Relaxed structures: MgSiO3

In MgSiO3, every Mg atom was replaced by Zn or Sn. Each began in the structure of MgSiO3, and the atoms and the lattice relaxed within its symmetry.

MgSiO3 (Cmcm), relaxed in vdW-DF (SIESTA):
{"group": "Cmcm", "cell": {"a": 2.749, "b": 9.282, "c": 6.769}, "sites": [["Mg", "4c", 0, 0.2615, 0.75], ["O", "4c", 0, 0.0723, 0.25], ["O", "8f", 0, 0.373, 0.0549], ["Si", "4a", 0, 0, 0]]}

ZnSiO3 (Cmcm), unstable to distortion according to a learned potential, relaxed in PBEsol (VASP):
{"group": "Cmcm", "cell": {"a": 2.686, "b": 9.275, "c": 6.755}, "sites": [["O", "4c", 0, 0.0701, 0.25], ["O", "8f", 0, 0.376, 0.0539], ["Si", "4a", 0, 0, 0], ["Zn", "4c", 0, 0.2618, 0.75]]}

ZnSiO3 (Cmcm), unstable to distortion according to a learned potential, relaxed in vdW-DF (SIESTA):
{"group": "Cmcm", "cell": {"a": 2.749, "b": 9.476, "c": 6.868}, "sites": [["O", "4c", 0, 0.0677, 0.25], ["O", "8f", 0, 0.376, 0.0518], ["Si", "4a", 0, 0, 0], ["Zn", "4c", 0, 0.2651, 0.75]]}

SnSiO3 (Cmcm), unstable to distortion according to a learned potential, relaxed in PBEsol (VASP):
{"group": "Cmcm", "cell": {"a": 2.763, "b": 11.63, "c": 7.068}, "sites": [["O", "4c", 0, 0.0357, 0.25], ["O", "8f", 0, 0.3992, 0.0267], ["Si", "4a", 0, 0, 0], ["Sn", "4c", 0, 0.3059, 0.75]]}

SnSiO3 (Cmcm), unstable to distortion according to a learned potential, relaxed in vdW-DF (SIESTA) (doubtful: it relaxed to a cell whose proportions differ from the given one's by over 8%):
{"group": "Cmcm", "cell": {"a": 2.844, "b": 11.74, "c": 7.271}, "sites": [["O", "4c", 0, 0.039, 0.25], ["O", "8f", 0, 0.399, 0.0299], ["Si", "4a", 0, 0, 0], ["Sn", "4c", 0, 0.3019, 0.75]]}
